Relaxed structures: CdZnO2

One point defect at a time was put into CdZnO2: Zn vacancy (site 3 of 3); Cd-on-Zn antisite (site 3 of 3); F interstitial. The perfect cell has 36 atoms. Its lattice was held, and the atoms relaxed.

CdZnO2 (P3m1), relaxed in PBEsol (GPAW):
{"group": "P3m1", "cell": {"a": 3.374, "c": 16.808}, "sites": [["Cd", "1a", 0, 0, 0.1701], ["Cd", "1b", "1/3", "2/3", 0.3534], ["Cd", "1b", "1/3", "2/3", 0.9868], ["O", "1a", 0, 0, 0.2987], ["O", "1a", 0, 0, 0.6341], ["O", "1a", 0, 0, 0.9327], ["O", "1b", "1/3", "2/3", 0.1153], ["O", "1b", "1/3", "2/3", 0.484], ["O", "1b", "1/3", "2/3", 0.7839], ["Zn", "1a", 0, 0, 0.5173], ["Zn", "1a", 0, 0, 0.8171], ["Zn", "1b", "1/3", "2/3", 0.6672]]}

A neutral Zn vacancy (site 3 of 3) in CdZnO2 (P3m1), 36-atom cell, spin-polarized, relaxed in PBEsol (GPAW):
{"group": "P31m", "cell": {"a": 5.844, "c": 16.808}, "sites": [["Cd", "1a", 0, 0, 0.019], ["Cd", "1a", 0, 0, 0.6428], ["Cd", "2b", "1/3", "2/3", 0.0116], ["Cd", "2b", "1/3", "2/3", 0.6482], ["Cd", "3c", 0, 0.6721, 0.8302], ["O", "1a", 0, 0, 0.2031], ["O", "1a", 0, 0, 0.5135], ["O", "1a", 0, 0, 0.8899], ["O", "2b", "1/3", "2/3", 0.2137], ["O", "2b", "1/3", "2/3", 0.5198], ["O", "2b", "1/3", "2/3", 0.8839], ["O", "3c", 0, 0.6036, 0.3691], ["O", "3c", 0, 0.6597, 0.0669], ["O", "3c", 0, 0.6715, 0.7026], ["Zn", "2b", "1/3", "2/3", 0.3312], ["Zn", "3c", 0, 0.6654, 0.4804], ["Zn", "3c", 0, 0.6715, 0.1842]]}

A neutral Cd-on-Zn antisite (site 3 of 3) in CdZnO2 (P3m1), 36-atom cell, relaxed in PBEsol (GPAW):
{"group": "P31m", "cell": {"a": 5.844, "c": 16.808}, "sites": [["Cd", "1a", 0, 0, 0.0175], ["Cd", "1a", 0, 0, 0.3366], ["Cd", "1a", 0, 0, 0.6418], ["Cd", "2b", "1/3", "2/3", 0.0089], ["Cd", "2b", "1/3", "2/3", 0.6513], ["Cd", "3c", 0, 0.6734, 0.8299], ["O", "1a", 0, 0, 0.207], ["O", "1a", 0, 0, 0.5117], ["O", "1a", 0, 0, 0.8887], ["O", "2b", "1/3", "2/3", 0.2148], ["O", "2b", "1/3", "2/3", 0.5213], ["O", "2b", "1/3", "2/3", 0.8813], ["O", "3c", 0, 0.6368, 0.3701], ["O", "3c", 0, 0.6598, 0.0648], ["O", "3c", 0, 0.6745, 0.7018], ["Zn", "2b", "1/3", "2/3", 0.3315], ["Zn", "3c", 0, 0.6577, 0.4858], ["Zn", "3c", 0, 0.6628, 0.1799]]}

A neutral F interstitial in CdZnO2 (P3m1), 36-atom cell, spin-polarized, relaxed in PBEsol (GPAW):
{"group": "P31m", "cell": {"a": 5.844, "c": 16.808}, "sites": [["Cd", "3c", 0, 0.3345, 0.8303], ["Cd", "3c", 0, 0.6598, 0.6451], ["Cd", "3c", 0, 0.6667, 0.0148], ["F", "1a", 0, 0, 0.5892], ["O", "3c", 0, 0.3294, 0.362], ["O", "3c", 0, 0.3333, 0.0687], ["O", "3c", 0, 0.3387, 0.7043], ["O", "3c", 0, 0.6459, 0.508], ["O", "3c", 0, 0.6658, 0.2155], ["O", "3c", 0, 0.6681, 0.8871], ["Zn", "3c", 0, 0.3192, 0.4816], ["Zn", "3c", 0, 0.3327, 0.1851], ["Zn", "3c", 0, 0.6634, 0.3341]]}
